Computed properties of Cu2GaAlO4 (Pmma)

The starting structure is that of CuGaO2 (P6_3/mmc), with 1/2 of the Ga replaced by Al in one ordered arrangement.

Method
We optimised the atoms and lattice with plane-wave r2SCAN, keeping the symmetry. We then ran the hybrid HSE06 on the result.

Computing times, on virtual CPUs of a shared AMD EPYC server
Method | k-points | One run
r2SCAN | 2×8×5 | 81 s on 1 CPU
r2SCAN+D3(BJ)-ATM | 2×8×5 | 43 s on 1 CPU
HSE06 | 1×5×3 | 56 s on 1 CPU
DD-r2SCANH+SOC | 1×5×3 | 2.6 min on 4 CPUs
One run is the wall time to compute the 16-atom cell from scratch, at fixed geometry with those k-points, plus any analysis of its bands, orbitals and charges, which differs between methods. One run of DD-r2SCANH+SOC leaves out the run for its permittivity.

For the thermal conductivity, force constants were fitted to randomly displaced supercells, with k-meshes of their own, for the phonons' Boltzmann equation with three-phonon, four-phonon and isotope scattering. The crystal is perfect, ordered and at its 0 K volume, and conduction and scattering by electrons are left out. With r2SCAN or PBEsol, half of about 90 measured crystals came within a fifth and nine in ten within a factor of 2, not counting the softest and most anharmonic, for which no value is given. A random alloy can conduct several times less than an ordered one, and tens of times less if its masses differ widely. A learned potential lacks long-range dipole forces, and is typically 10 to 25% from DFT.

Structure
The crystal is orthorhombic (Pmma). Its primitive cell in extended XYZ format, in Å:
16
Lattice="11.3621 0 0 0 2.9039 0 0 0 5.0438" pbc="T T T"
O 4.693 0 1.631
O 10.38 1.452 0.793
O 0.988 0 1.631
O 6.663 1.452 0.793
O 4.699 1.452 4.251
O 10.374 0 3.413
O 0.982 1.452 4.251
O 6.669 0 3.413
Al 0 0 0
Al 5.681 0 0
Cu 8.522 1.452 0.806
Cu 2.841 0 1.645
Cu 8.522 0 3.399
Cu 2.841 1.452 4.238
Ga 0 1.452 2.522
Ga 5.681 1.452 2.522

Properties
Method | Band gap (eV) | Formation energy (eV/atom) | Volume per atom (Å³) | Mean lattice thermal conductivity at 300 K (W/(m K))
r2SCAN | 1.78 | −1.891 | 10.40 | 27.4
HSE06 | 2.97 | n/a | n/a | n/a

In r2SCAN the gap is nearly direct; the valence edge is mainly Cu d; the conduction edge is mainly Cu d, O s and Cu s. With a new fit of force constants to other supercells, with denser k-meshes, and a denser mesh of phonons, r2SCAN gives a mean lattice thermal conductivity at 300 K of 31.8 W/(m K). The machine-learned potential PET-OMAD-S disagrees on the mean lattice thermal conductivity at 300 K, giving 19.0 W/(m K).

Experiment
A sample of this composition has been made, with a cell that fits Pna21 (Nagatani, 2019).

Stability
At 0 K, r2SCAN finds no imaginary vibration at the zone centre.